Relaxed structures: ReRh2

Hydrostatic pressure was applied to ReRh2. The atoms and the lattice relaxed at each pressure.

ReRh2 (Cmcm), relaxed in vdW-DF-cx (VASP):
{"group": "Cmcm", "cell": {"a": 2.699, "b": 14.158, "c": 4.331}, "sites": [["Re", "4c", 0, 0.1131, 0.75], ["Rh", "4c", 0, 0.2233, 0.25], ["Rh", "4c", 0, 0.4466, 0.75]]}

ReRh2 (Cmcm), relaxed in vdW-DF3-opt1 (Quantum ESPRESSO):
{"group": "Cmcm", "cell": {"a": 2.705, "b": 14.186, "c": 4.339}, "sites": [["Re", "4c", 0, 0.1131, 0.75], ["Rh", "4c", 0, 0.2234, 0.25], ["Rh", "4c", 0, 0.4466, 0.75]]}

ReRh2 (Cmcm), at 2.5 GPa, relaxed in r2SCAN (our DFT code):
{"group": "Cmcm", "cell": {"a": 2.696, "b": 14.156, "c": 4.331}, "sites": [["Re", "4c", 0, 0.1132, 0.75], ["Rh", "4c", 0, 0.2233, 0.25], ["Rh", "4c", 0, 0.4467, 0.75]]}

ReRh2 (Cmcm), at 2.5 GPa, relaxed in PBEsol (our DFT code):
{"group": "Cmcm", "cell": {"a": 2.689, "b": 14.091, "c": 4.311}, "sites": [["Re", "4c", 0, 0.1131, 0.75], ["Rh", "4c", 0, 0.2234, 0.25], ["Rh", "4c", 0, 0.4465, 0.75]]}

ReRh2 (Cmcm), at 2.5 GPa, relaxed in r2SCAN+SOC (our DFT code):
{"group": "Cmcm", "cell": {"a": 2.698, "b": 14.154, "c": 4.331}, "sites": [["Re", "4c", 0, 0.1132, 0.75], ["Rh", "4c", 0, 0.2234, 0.25], ["Rh", "4c", 0, 0.4466, 0.75]]}

ReRh2 (Cmcm), at 5 GPa, relaxed in r2SCAN (our DFT code):
{"group": "Cmcm", "cell": {"a": 2.69, "b": 14.122, "c": 4.321}, "sites": [["Re", "4c", 0, 0.1132, 0.75], ["Rh", "4c", 0, 0.2232, 0.25], ["Rh", "4c", 0, 0.4467, 0.75]]}

ReRh2 (Cmcm), at 5 GPa, relaxed in PBEsol (our DFT code):
{"group": "Cmcm", "cell": {"a": 2.682, "b": 14.058, "c": 4.302}, "sites": [["Re", "4c", 0, 0.113, 0.75], ["Rh", "4c", 0, 0.2233, 0.25], ["Rh", "4c", 0, 0.4465, 0.75]]}

ReRh2 (Cmcm), at 5 GPa, relaxed in r2SCAN+SOC (our DFT code):
{"group": "Cmcm", "cell": {"a": 2.692, "b": 14.119, "c": 4.321}, "sites": [["Re", "4c", 0, 0.1132, 0.75], ["Rh", "4c", 0, 0.2233, 0.25], ["Rh", "4c", 0, 0.4466, 0.75]]}

ReRh2 (Cmcm), at 7.5 GPa, relaxed in r2SCAN (our DFT code):
{"group": "Cmcm", "cell": {"a": 2.683, "b": 14.088, "c": 4.312}, "sites": [["Re", "4c", 0, 0.1132, 0.75], ["Rh", "4c", 0, 0.2232, 0.25], ["Rh", "4c", 0, 0.4466, 0.75]]}

ReRh2 (Cmcm), at 7.5 GPa, relaxed in PBEsol (our DFT code):
{"group": "Cmcm", "cell": {"a": 2.676, "b": 14.026, "c": 4.293}, "sites": [["Re", "4c", 0, 0.113, 0.75], ["Rh", "4c", 0, 0.2232, 0.25], ["Rh", "4c", 0, 0.4465, 0.75]]}

ReRh2 (Cmcm), at 7.5 GPa, relaxed in vdW-DF-cx (VASP):
{"group": "Cmcm", "cell": {"a": 2.68, "b": 14.058, "c": 4.302}, "sites": [["Re", "4c", 0, 0.113, 0.75], ["Rh", "4c", 0, 0.2231, 0.25], ["Rh", "4c", 0, 0.4465, 0.75]]}

ReRh2 (Cmcm), at 7.5 GPa, relaxed in vdW-DF3-opt1 (Quantum ESPRESSO):
{"group": "Cmcm", "cell": {"a": 2.686, "b": 14.083, "c": 4.31}, "sites": [["Re", "4c", 0, 0.1131, 0.75], ["Rh", "4c", 0, 0.2232, 0.25], ["Rh", "4c", 0, 0.4465, 0.75]]}

ReRh2 (Cmcm), at 7.5 GPa, relaxed in r2SCAN+SOC (our DFT code):
{"group": "Cmcm", "cell": {"a": 2.685, "b": 14.086, "c": 4.312}, "sites": [["Re", "4c", 0, 0.1132, 0.75], ["Rh", "4c", 0, 0.2233, 0.25], ["Rh", "4c", 0, 0.4465, 0.75]]}

ReRh2 (Cmcm), at 7.5 GPa, relaxed in HSE06 (our DFT code):
{"group": "Cmcm", "cell": {"a": 2.673, "b": 14.014, "c": 4.281}, "sites": [["Re", "4c", 0, 0.1133, 0.75], ["Rh", "4c", 0, 0.2238, 0.25], ["Rh", "4c", 0, 0.4464, 0.75]]}
